Relaxed structures: C54H58Si2

In C54H58Si2, every Si atom was replaced by Ge, Sn or Pb. Each began in the structure of C54H58Si2, and the atoms and the lattice relaxed within its symmetry.

C54H58Sn2 (P-1), relaxed in rVV10:
{"group": "P-1", "cell": {"a": 9.151, "b": 9.43, "c": 13.451, "alpha": 73.39, "beta": 71.92, "gamma": 89.8}, "sites": [["C", "2i", 0.016, 0.8758, 0.8904], ["C", "2i", 0.032, 0.372, 0.3523], ["C", "2i", 0.0431, 0.9604, 0.7697], ["C", "2i", 0.0611, 0.477, 0.5228], ["C", "2i", 0.0759, 0.5303, 0.6098], ["C", "2i", 0.1163, 0.7479, 0.1438], ["C", "2i", 0.1389, 0.22, 0.0553], ["C", "2i", 0.1469, 0.3287, 0.3967], ["C", "2i", 0.1668, 0.3805, 0.482], ["C", "2i", 0.1874, 0.6388, 0.0807], ["C", "2i", 0.1965, 0.4884, 0.6547], ["C", "2i", 0.2084, 0.5432, 0.7399], ["C", "2i", 0.2141, 0.5943, 0.8134], ["C", "2i", 0.2159, 0.8473, 0.3998], ["C", "2i", 0.2317, 0.904, 0.4838], ["C", "2i", 0.2931, 0.34, 0.525], ["C", "2i", 0.3077, 0.3946, 0.6123], ["C", "2i", 0.3235, 0.7612, 0.3556], ["C", "2i", 0.3399, 0.5913, 0.0985], ["C", "2i", 0.3538, 0.8714, 0.523], ["C", "2i", 0.4058, 0.2522, 0.4828], ["C", "2i", 0.428, 0.8932, 0.8208], ["C", "2i", 0.4307, 0.0053, 0.8835], ["C", "2i", 0.4318, 0.197, 0.1905], ["C", "2i", 0.433, 0.3586, 0.6515], ["C", "2i", 0.4542, 0.7279, 0.3919], ["C", "2i", 0.4687, 0.7831, 0.4786], ["H", "2i", 0.0004, 0.7717, 0.1395], ["H", "2i", 0.0196, 0.9565, 0.9351], ["H", "2i", 0.0206, 0.3309, 0.2871], ["H", "2i", 0.0512, 0.8839, 0.7201], ["H", "2i", 0.0535, 0.9724, 0.2389], ["H", "2i", 0.1042, 0.7015, 0.2314], ["H", "2i", 0.1046, 0.5404, 0.1075], ["H", "2i", 0.1156, 0.8702, 0.3725], ["H", "2i", 0.1448, 0.9717, 0.5182], ["H", "2i", 0.147, 0.302, 0.0979], ["H", "2i", 0.1495, 0.0367, 0.7328], ["H", "2i", 0.158, 0.2819, 0.9688], ["H", "2i", 0.1882, 0.8545, 0.1129], ["H", "2i", 0.2241, 0.2521, 0.3657], ["H", "2i", 0.2357, 0.1506, 0.0584], ["H", "2i", 0.3101, 0.7156, 0.2926], ["H", "2i", 0.3214, 0.5368, 0.1863], ["H", "2i", 0.324, 0.1241, 0.2383], ["H", "2i", 0.3383, 0.0799, 0.8814], ["H", "2i", 0.3649, 0.9121, 0.5886], ["H", "2i", 0.3902, 0.5119, 0.0544], ["H", "2i", 0.3993, 0.2098, 0.417], ["H", "2i", 0.4178, 0.9494, 0.9699], ["H", "2i", 0.421, 0.2558, 0.1103], ["H", "2i", 0.4227, 0.9526, 0.7387], ["H", "2i", 0.4268, 0.6868, 0.0717], ["H", "2i", 0.4393, 0.2814, 0.2312], ["H", "2i", 0.4435, 0.4017, 0.7164], ["H", "2i", 0.4587, 0.9243, 0.1521], ["Sn", "2i", 0.2119, 0.7448, 0.906]]}
